Relaxed structures: Cs2AgGaCl6

A uniaxial stress strained Cs2AgGaCl6 along [0001]. Positive strain is tensile. Indices refer to the conventional cell of the ordered crystal (P-3m1). The atoms and the rest of the lattice relaxed, so that the only stress is the imposed one.

Cs2AgGaCl6 (P-3m1), relaxed in PBE (VASP):
{"group": "P-3m1", "cell": {"a": 7.403, "c": 6.736}, "sites": [["Ag", "1a", 0, 0, 0], ["Cl", "6i", 0.1531, 0.3062, 0.2905], ["Cs", "2d", "1/3", "2/3", 0.7166], ["Ga", "1b", 0, 0, 0.5]]}

Cs2AgGaCl6 (P-3m1), +0.8% uniaxial strain along [0001], relaxed in PBE (VASP):
{"group": "P-3m1", "cell": {"a": 7.401, "c": 6.79}, "sites": [["Ag", "1a", 0, 0, 0], ["Cl", "6i", 0.1527, 0.3055, 0.2911], ["Cs", "2d", "1/3", "2/3", 0.7129], ["Ga", "1b", 0, 0, 0.5]]}

Cs2AgGaCl6 (P-3m1), +1.6% uniaxial strain along [0001], relaxed in PBE (VASP):
{"group": "P-3m1", "cell": {"a": 7.399, "c": 6.844}, "sites": [["Ag", "1a", 0, 0, 0], ["Cl", "6i", 0.1524, 0.3048, 0.2917], ["Cs", "2d", "1/3", "2/3", 0.7091], ["Ga", "1b", 0, 0, 0.5]]}

Cs2AgGaCl6 (P-3m1), +2.4% uniaxial strain along [0001], relaxed in PBE (VASP):
{"group": "P-3m1", "cell": {"a": 7.398, "c": 6.898}, "sites": [["Ag", "1a", 0, 0, 0], ["Cl", "6i", 0.1521, 0.3041, 0.2923], ["Cs", "2d", "1/3", "2/3", 0.706], ["Ga", "1b", 0, 0, 0.5]]}

Cs2AgGaCl6 (P-3m1), +2.4% uniaxial strain along [0001], other dimensions held, relaxed in PBE (VASP):
{"group": "P-3m1", "cell": {"a": 7.403, "c": 6.898}, "sites": [["Ag", "1a", 0, 0, 0], ["Cl", "6i", 0.152, 0.3039, 0.2923], ["Cs", "2d", "1/3", "2/3", 0.7055], ["Ga", "1b", 0, 0, 0.5]]}
